Relaxed structures: TiSb2

Films of TiSb2 with (101) faces were cut to different thicknesses. Each has the bulk's composition, and bare surfaces. The in-plane lattice was held at the bulk's, and all atoms relaxed.

TiSb2 (I4/mcm), relaxed in PBE (VASP):
{"group": "I4/mcm", "cell": {"a": 6.727, "c": 5.797}, "sites": [["Sb", "8h", 0.1527, 0.3473, 0], ["Ti", "4a", 0, 0, 0.25]]}

The (101) surface of TiSb2 (I4/mcm), 4.4 Å film, relaxed in PBE (VASP):
6
Lattice="5.5705 0.0002 0 -1.5086 5.3623 0 0 0 16.0506" pbc="T T F"
Sb 1.643 4.425 6.286
Ti -1.073 4.621 7.096
Sb 4.817 1.866 7.326
Sb 2.262 1.211 8.724
Ti 1.073 3.817 8.955
Sb 3.928 4.014 9.764

The (101) surface of TiSb2 (I4/mcm), 6.6 Å film, relaxed in PBE (VASP):
9
Lattice="5.5705 0.0002 0 -1.5086 5.3623 0 0 0 18.2465" pbc="T T F"
Sb 1.871 4.159 6.508
Ti -0.81 4.632 7.091
Sb 4.936 1.861 7.185
Sb 2.257 1.254 8.451
Ti 0.764 3.66 9.123
Sb 3.614 4.446 9.796
Sb 4.981 1.827 11.062
Ti 2.126 2.408 11.155
Sb 0.944 4.861 11.739

The (101) surface of TiSb2 (I4/mcm), 8.8 Å film, relaxed in PBE (VASP):
12
Lattice="5.5705 0.0002 0 -1.5086 5.3623 0 0 0 20.4424" pbc="T T F"
Sb 1.944 4.139 6.576
Ti -0.733 4.677 7.058
Sb 4.975 1.903 7.247
Sb 2.299 1.282 8.472
Ti 0.721 3.723 9.218
Sb 3.497 4.455 9.567
Sb 5.091 1.699 10.876
Ti 2.296 2.431 11.224
Sb 0.718 4.871 11.97
Sb 3.613 4.251 13.196
Ti 3.751 1.476 13.384
Sb 1.074 2.015 13.866

The (101) surface of TiSb2 (I4/mcm), 11.0 Å film, relaxed in PBE (VASP):
15
Lattice="5.5705 0.0002 0 -1.5086 5.3623 0 0 0 22.6384" pbc="T T F"
Sb 1.935 4.091 6.527
Ti -0.732 4.624 7.03
Sb 4.987 1.852 7.219
Sb 2.311 1.23 8.506
Ti 0.742 3.668 9.178
Sb 3.523 4.427 9.567
Sb 5.051 1.676 10.893
Ti 2.246 2.483 11.319
Sb 0.71 4.964 11.745
Sb 3.772 4.238 13.071
Ti 3.794 1.356 13.461
Sb 1.022 2.206 14.132
Sb 0.897 4.951 15.419
Ti 5.114 0.196 15.608
Sb 3.878 2.618 16.111
